Relaxed structures: AlB4N3P2

In AlB4N3P2, every P atom was replaced by As or Sb. Each began in the structure of AlB4N3P2, and the atoms and the lattice relaxed within its symmetry.

AlB4N3P2 (Cm), unstable to distortion according to a learned potential, relaxed in r2SCAN+D3(BJ) (VASP):
{"group": "Cm", "cell": {"a": 7.797, "b": 6.879, "c": 4.944, "beta": 108.19}, "sites": [["Al", "2a", 0.0952, 0.5, 0.7311], ["B", "2a", 0.1824, 0, 0.5407], ["B", "2a", 0.3464, 0.5, 0.4556], ["B", "2a", 0.3932, 0, 0.2364], ["B", "2a", 0.4816, 0.5, 0.0171], ["N", "2a", 0.3345, 0.5, 0.7473], ["N", "2a", 0.3592, 0, 0.5031], ["N", "2a", 0.4979, 0.5, 0.3305], ["P", "2a", 0.1166, 0.5, 0.1831], ["P", "2a", 0.193, 0, 0.9218]]}

AlB4N3P2 (Cm), unstable to distortion according to a learned potential, relaxed in rev-vdW-DF2 (VASP):
{"group": "Cm", "cell": {"a": 7.835, "b": 6.763, "c": 4.97, "beta": 108.2}, "sites": [["Al", "2a", 0.0952, 0.5, 0.7326], ["B", "2a", 0.1822, 0, 0.5401], ["B", "2a", 0.3468, 0.5, 0.4556], ["B", "2a", 0.3931, 0, 0.2362], ["B", "2a", 0.4815, 0.5, 0.0172], ["N", "2a", 0.3353, 0.5, 0.7474], ["N", "2a", 0.3586, 0, 0.5018], ["N", "2a", 0.4978, 0.5, 0.3302], ["P", "2a", 0.1169, 0.5, 0.1846], ["P", "2a", 0.1928, 0, 0.9211]]}

AlB4N3As2 (Cm), unstable to distortion according to a learned potential, relaxed in r2SCAN+D3(BJ) (VASP):
{"group": "Cm", "cell": {"a": 7.973, "b": 7.0, "c": 5.021, "beta": 107.96}, "sites": [["Al", "2a", 0.0943, 0.5, 0.7175], ["As", "2a", 0.12, 0.5, 0.1813], ["As", "2a", 0.1915, 0, 0.9205], ["B", "2a", 0.182, 0, 0.5316], ["B", "2a", 0.3533, 0.5, 0.4651], ["B", "2a", 0.3931, 0, 0.2447], ["B", "2a", 0.4752, 0.5, 0.0199], ["N", "2a", 0.3344, 0.5, 0.7501], ["N", "2a", 0.358, 0, 0.504], ["N", "2a", 0.4983, 0.5, 0.332]]}

AlB4N3As2 (Cm), unstable to distortion according to a learned potential, relaxed in rev-vdW-DF2 (VASP):
{"group": "Cm", "cell": {"a": 8.023, "b": 6.868, "c": 5.054, "beta": 107.97}, "sites": [["Al", "2a", 0.0943, 0.5, 0.718], ["As", "2a", 0.1205, 0.5, 0.1828], ["As", "2a", 0.1912, 0, 0.9196], ["B", "2a", 0.1816, 0, 0.5302], ["B", "2a", 0.3542, 0.5, 0.4659], ["B", "2a", 0.3932, 0, 0.245], ["B", "2a", 0.4747, 0.5, 0.0204], ["N", "2a", 0.3354, 0.5, 0.7505], ["N", "2a", 0.357, 0, 0.5026], ["N", "2a", 0.498, 0.5, 0.3317]]}

AlB4N3Sb2 (Cm), unstable to distortion according to a learned potential, relaxed in r2SCAN+D3(BJ) (VASP):
{"group": "Cm", "cell": {"a": 8.361, "b": 7.193, "c": 5.234, "beta": 108.06}, "sites": [["Al", "2a", 0.0919, 0.5, 0.6848], ["B", "2a", 0.1791, 0, 0.5148], ["B", "2a", 0.3652, 0.5, 0.4818], ["B", "2a", 0.3956, 0, 0.2687], ["B", "2a", 0.4652, 0.5, 0.0264], ["N", "2a", 0.3366, 0.5, 0.7542], ["N", "2a", 0.3524, 0, 0.5076], ["N", "2a", 0.4977, 0.5, 0.3337], ["Sb", "2a", 0.1254, 0.5, 0.1742], ["Sb", "2a", 0.1911, 0, 0.9207]]}

AlB4N3Sb2 (Cm), unstable to distortion according to a learned potential, relaxed in rev-vdW-DF2 (VASP):
{"group": "Cm", "cell": {"a": 8.416, "b": 6.974, "c": 5.265, "beta": 107.99}, "sites": [["Al", "2a", 0.0922, 0.5, 0.6864], ["B", "2a", 0.1782, 0, 0.5123], ["B", "2a", 0.3663, 0.5, 0.4833], ["B", "2a", 0.3954, 0, 0.2682], ["B", "2a", 0.4646, 0.5, 0.0273], ["N", "2a", 0.3387, 0.5, 0.7554], ["N", "2a", 0.3507, 0, 0.5049], ["N", "2a", 0.497, 0.5, 0.3331], ["Sb", "2a", 0.1262, 0.5, 0.1766], ["Sb", "2a", 0.1907, 0, 0.9192]]}

AlB4N3As2 (Cm), held on the lattice of AlB4N3P2, relaxed in r2SCAN+D3(BJ) (VASP):
{"group": "Cm", "cell": {"a": 7.797, "b": 6.877, "c": 4.944, "beta": 108.19}, "sites": [["Al", "2a", 0.0942, 0.5, 0.7141], ["As", "2a", 0.1201, 0.5, 0.1778], ["As", "2a", 0.1921, 0, 0.9216], ["B", "2a", 0.1813, 0, 0.5331], ["B", "2a", 0.3524, 0.5, 0.4646], ["B", "2a", 0.3947, 0, 0.2459], ["B", "2a", 0.4754, 0.5, 0.0216], ["N", "2a", 0.3342, 0.5, 0.7501], ["N", "2a", 0.358, 0, 0.5061], ["N", "2a", 0.4975, 0.5, 0.3319]]}

AlB4N3As2 (Cm), held on the lattice of AlB4N3P2, relaxed in rev-vdW-DF2 (VASP):
{"group": "Cm", "cell": {"a": 7.835, "b": 6.762, "c": 4.97, "beta": 108.21}, "sites": [["Al", "2a", 0.0942, 0.5, 0.7145], ["As", "2a", 0.1206, 0.5, 0.1789], ["As", "2a", 0.1918, 0, 0.9208], ["B", "2a", 0.181, 0, 0.5319], ["B", "2a", 0.3532, 0.5, 0.4655], ["B", "2a", 0.3947, 0, 0.2459], ["B", "2a", 0.4749, 0.5, 0.0222], ["N", "2a", 0.335, 0.5, 0.7506], ["N", "2a", 0.3574, 0, 0.5049], ["N", "2a", 0.4973, 0.5, 0.3317]]}
